Computed properties of SrCaCu2 (Amm2)

SrCaCu2 was modelled from SrCaAg2 (Amm2) by replacing Ag by Cu.

r2SCAN: meta-GGA DFT (our DFT code), gave the structure
PBEsol: plane-wave DFT (our DFT code), relaxed for itself

Computing times, on virtual CPUs of a shared AMD EPYC server
Method | k-points | One run
r2SCAN (our DFT code) | 8×9×9 | 87 s on 1 CPU
PBEsol (our DFT code) | 8×9×9 | 52 s on 1 CPU
SCAN (GPAW) | 8×9×9 | not given
HSE06 (our DFT code) | 7×7×7 | 70 s on 4 CPUs
One run is the wall time to compute the 4-atom cell from scratch, at fixed geometry with those k-points, plus any analysis of its bands, orbitals and charges, which differs between methods.

The plasma energy is the unscreened one, from the bands' slopes on the Fermi surface, which was sampled on a fine grid of its own, and not on the k-mesh. It is not the plasmon's energy, which is shifted by transitions between bands. Among metals that have been measured, Drude fits to optical data mostly come within 10% of such values for simple and noble metals. They are up to about 40% lower for transition metals and their compounds, and lower still for strongly correlated ones. The mean over directions is a root mean square. The resistivity is only the part that phonons cause in a perfect, ordered crystal, by the Boltzmann equation with harmonic phonons and no thermal expansion. In tests, half of 74 compounds measured 1.1 to 2 times r2SCAN's value, or 1.2 to 2.1 times PBEsol's, in part from their defects. A quarter measured more, carbides often several times as much, and a few about a third less than was computed. The mean over directions is the inverse of the mean conductivity, and is near a polycrystal's value.

Orthorhombic, Amm2 (No. 38), with a = 4.295 Å, b = 4.323 Å, c = 11.186 Å
Ca 2b (1/2, 0, 0.7213)
Sr 2a (0, 0, 0.0016)
Cu 2a (0, 0, 0.2981), 2b (1/2, 0, 0.4046)

At 0 K, r2SCAN finds no imaginary vibration in a supercell of 108 atoms.

Formation energy (eV/atom): r2SCAN gives −0.065, PBEsol gives −0.056
Volume per atom (Å³): r2SCAN gives 25.96, PBEsol gives 24.91
Resistivity from phonons at 300 K (mean over directions), in μΩ cm: r2SCAN gives 13.8, PBEsol gives 12.3
Drude plasma energy (mean over directions), in eV: r2SCAN gives 4.44, PBEsol gives 4.41

It has no band gap in r2SCAN. It has none in HSE06 either.